Relaxed structures: Mn2AuZn

Shear strain was applied to Mn2AuZn between [001] and [110]. The strain is the decrease of the right angle between them, in hundredths of a radian. Only the atoms relaxed in the strained cells.

Mn2AuZn (P4/mmm), +1.12% shear strain between [001] and [110], spin-polarized, relaxed in PBEsol (VASP):
{"group": "C2/m", "cell": {"a": 4.509, "b": 4.509, "c": 5.675, "beta": 90.64}, "sites": [["Au", "2d", 0, 0.5, 0.5], ["Mn", "4i", 0.0007, 0, 0.7572], ["Zn", "2b", 0, 0.5, 0]]}

Mn2AuZn (P4/mmm), +2.25% shear strain between [001] and [110], spin-polarized, relaxed in PBEsol (VASP):
{"group": "C2/m", "cell": {"a": 4.509, "b": 4.509, "c": 5.675, "beta": 91.29}, "sites": [["Au", "2d", 0, 0.5, 0.5], ["Mn", "4i", 0.0014, 0, 0.7572], ["Zn", "2b", 0, 0.5, 0]]}

Mn2AuZn (P4/mmm), +3.38% shear strain between [001] and [110], spin-polarized, relaxed in PBEsol (VASP):
{"group": "C2/m", "cell": {"a": 4.509, "b": 4.509, "c": 5.676, "beta": 91.94}, "sites": [["Au", "2d", 0, 0.5, 0.5], ["Mn", "4i", 0.0021, 0, 0.7572], ["Zn", "2b", 0, 0.5, 0]]}
